Relaxed structures: Pd3IrPt2Ge3

Biaxial strain was applied to Pd3IrPt2Ge3 in the (010) plane. Positive strain is tensile. Indices refer to the conventional cell of the ordered crystal (Pm). The atoms and the rest of the lattice relaxed, so that the only stress is the imposed one.

Pd3IrPt2Ge3 (Pm), relaxed in r2SCAN (VASP):
{"group": "Pm", "cell": {"a": 6.353, "b": 3.747, "c": 6.36, "beta": 113.97}, "sites": [["Ge", "1a", 0.3636, 0, 0.665], ["Ge", "1a", 0.6682, 0, 0.3667], ["Ge", "1b", 0.9975, 0.5, 0.0002], ["Ir", "1b", 0.6229, 0.5, 0.6224], ["Pd", "1a", 0.0167, 0, 0.7399], ["Pd", "1b", 0.3796, 0.5, 0.949], ["Pd", "1b", 0.9597, 0.5, 0.3877], ["Pt", "1a", 0.2545, 0, 0.2521], ["Pt", "1a", 0.7372, 0, 0.017]]}

Pd3IrPt2Ge3 (Pm), -3% biaxial strain in the (010) plane, relaxed in r2SCAN (VASP):
{"group": "Pm", "cell": {"a": 6.164, "b": 3.908, "c": 6.168, "beta": 113.97}, "sites": [["Ge", "1a", 0.3655, 0, 0.6659], ["Ge", "1a", 0.6694, 0, 0.3696], ["Ge", "1b", 0.9951, 0.5, 0.9979], ["Ir", "1b", 0.6206, 0.5, 0.6198], ["Pd", "1a", 0.017, 0, 0.7419], ["Pd", "1b", 0.3821, 0.5, 0.9503], ["Pd", "1b", 0.9622, 0.5, 0.3915], ["Pt", "1a", 0.2488, 0, 0.2464], ["Pt", "1a", 0.7393, 0, 0.0166]]}

Pd3IrPt2Ge3 (Pm), -3% biaxial strain in the (010) plane, relaxed in PBEsol (VASP):
{"group": "Pm", "cell": {"a": 6.165, "b": 3.854, "c": 6.173, "beta": 114.65}, "sites": [["Ge", "1a", 0.3588, 0, 0.6645], ["Ge", "1a", 0.67, 0, 0.3656], ["Ge", "1b", 0.9957, 0.5, 0.9979], ["Ir", "1b", 0.6164, 0.5, 0.6159], ["Pd", "1a", 0.014, 0, 0.743], ["Pd", "1b", 0.3859, 0.5, 0.9563], ["Pd", "1b", 0.9704, 0.5, 0.3961], ["Pt", "1a", 0.2497, 0, 0.2463], ["Pt", "1a", 0.7391, 0, 0.0144]]}

Pd3IrPt2Ge3 (Pm), -1.5% biaxial strain in the (010) plane, relaxed in r2SCAN (VASP):
{"group": "Pm", "cell": {"a": 6.259, "b": 3.828, "c": 6.263, "beta": 113.97}, "sites": [["Ge", "1a", 0.3648, 0, 0.6655], ["Ge", "1a", 0.6688, 0, 0.3683], ["Ge", "1b", 0.9965, 0.5, 0.9992], ["Ir", "1b", 0.6223, 0.5, 0.6216], ["Pd", "1a", 0.0171, 0, 0.741], ["Pd", "1b", 0.3807, 0.5, 0.9492], ["Pd", "1b", 0.96, 0.5, 0.3893], ["Pt", "1a", 0.2514, 0, 0.249], ["Pt", "1a", 0.7384, 0, 0.0169]]}

Pd3IrPt2Ge3 (Pm), -1.5% biaxial strain in the (010) plane, relaxed in PBEsol (VASP):
{"group": "Pm", "cell": {"a": 6.26, "b": 3.77, "c": 6.269, "beta": 114.65}, "sites": [["Ge", "1a", 0.3578, 0, 0.6641], ["Ge", "1a", 0.6694, 0, 0.3641], ["Ge", "1b", 0.997, 0.5, 0.999], ["Ir", "1b", 0.618, 0.5, 0.6179], ["Pd", "1a", 0.0138, 0, 0.7417], ["Pd", "1b", 0.3841, 0.5, 0.9557], ["Pd", "1b", 0.9692, 0.5, 0.3935], ["Pt", "1a", 0.2527, 0, 0.2492], ["Pt", "1a", 0.7381, 0, 0.0147]]}

Pd3IrPt2Ge3 (Pm), +1.5% biaxial strain in the (010) plane, relaxed in r2SCAN (VASP):
{"group": "Pm", "cell": {"a": 6.45, "b": 3.66, "c": 6.454, "beta": 113.97}, "sites": [["Ge", "1a", 0.3614, 0, 0.6649], ["Ge", "1a", 0.6686, 0, 0.3646], ["Ge", "1b", 0.9981, 0.5, 0.001], ["Ir", "1b", 0.6221, 0.5, 0.6219], ["Pd", "1a", 0.0153, 0, 0.7379], ["Pd", "1b", 0.3781, 0.5, 0.9521], ["Pd", "1b", 0.9624, 0.5, 0.3856], ["Pt", "1a", 0.2591, 0, 0.256], ["Pt", "1a", 0.7349, 0, 0.0159]]}

Pd3IrPt2Ge3 (Pm), +1.5% biaxial strain in the (010) plane, relaxed in PBEsol (VASP):
{"group": "Pm", "cell": {"a": 6.451, "b": 3.585, "c": 6.459, "beta": 114.65}, "sites": [["Ge", "1a", 0.3535, 0, 0.664], ["Ge", "1a", 0.6703, 0, 0.3604], ["Ge", "1b", 0.9982, 0.5, 0.0004], ["Ir", "1b", 0.617, 0.5, 0.6186], ["Pd", "1a", 0.0106, 0, 0.7364], ["Pd", "1b", 0.3796, 0.5, 0.9617], ["Pd", "1b", 0.9758, 0.5, 0.3882], ["Pt", "1a", 0.2622, 0, 0.2572], ["Pt", "1a", 0.7329, 0, 0.0131]]}

Pd3IrPt2Ge3 (Pm), +3% biaxial strain in the (010) plane, relaxed in r2SCAN (VASP):
{"group": "Pm", "cell": {"a": 6.545, "b": 3.561, "c": 6.549, "beta": 113.97}, "sites": [["Ge", "1a", 0.3586, 0, 0.6656], ["Ge", "1a", 0.6698, 0, 0.362], ["Ge", "1b", 0.9991, 0.5, 0.0022], ["Ir", "1b", 0.6198, 0.5, 0.6201], ["Pd", "1a", 0.0128, 0, 0.7345], ["Pd", "1b", 0.3754, 0.5, 0.9574], ["Pd", "1b", 0.9672, 0.5, 0.3824], ["Pt", "1a", 0.2658, 0, 0.262], ["Pt", "1a", 0.7315, 0, 0.0137]]}

Pd3IrPt2Ge3 (Pm), +3% biaxial strain in the (010) plane, relaxed in PBEsol (VASP):
{"group": "Pm", "cell": {"a": 6.546, "b": 3.486, "c": 6.555, "beta": 114.65}, "sites": [["Ge", "1a", 0.3513, 0, 0.6645], ["Ge", "1a", 0.6714, 0, 0.3584], ["Ge", "1b", 0.999, 0.5, 0.0013], ["Ir", "1b", 0.6166, 0.5, 0.6188], ["Pd", "1a", 0.0088, 0, 0.732], ["Pd", "1b", 0.3762, 0.5, 0.9664], ["Pd", "1b", 0.9792, 0.5, 0.3839], ["Pt", "1a", 0.2688, 0, 0.2632], ["Pt", "1a", 0.7287, 0, 0.0114]]}

Pd3IrPt2Ge3 (Pm), +3% biaxial strain in the (010) plane, other dimensions held, relaxed in r2SCAN (VASP):
{"group": "Pm", "cell": {"a": 6.545, "b": 3.747, "c": 6.549, "beta": 113.97}, "sites": [["Ge", "1a", 0.3696, 0, 0.6662], ["Ge", "1a", 0.6671, 0, 0.3688], ["Ge", "1b", 0.9987, 0.5, 0.0018], ["Ir", "1b", 0.6281, 0.5, 0.6283], ["Pd", "1a", 0.0201, 0, 0.7386], ["Pd", "1b", 0.3764, 0.5, 0.9406], ["Pd", "1b", 0.9448, 0.5, 0.3805], ["Pt", "1a", 0.2577, 0, 0.2561], ["Pt", "1a", 0.7376, 0, 0.0191]]}

Pd3IrPt2Ge3 (Pm), +3% biaxial strain in the (010) plane, other dimensions held, relaxed in PBEsol (VASP):
{"group": "Pm", "cell": {"a": 6.546, "b": 3.682, "c": 6.555, "beta": 114.65}, "sites": [["Ge", "1a", 0.3609, 0, 0.665], ["Ge", "1a", 0.6691, 0, 0.3648], ["Ge", "1b", 0.9983, 0.5, 0.0009], ["Ir", "1b", 0.6232, 0.5, 0.6242], ["Pd", "1a", 0.0153, 0, 0.7378], ["Pd", "1b", 0.3772, 0.5, 0.9507], ["Pd", "1b", 0.9605, 0.5, 0.383], ["Pt", "1a", 0.2603, 0, 0.2571], ["Pt", "1a", 0.735, 0, 0.0166]]}
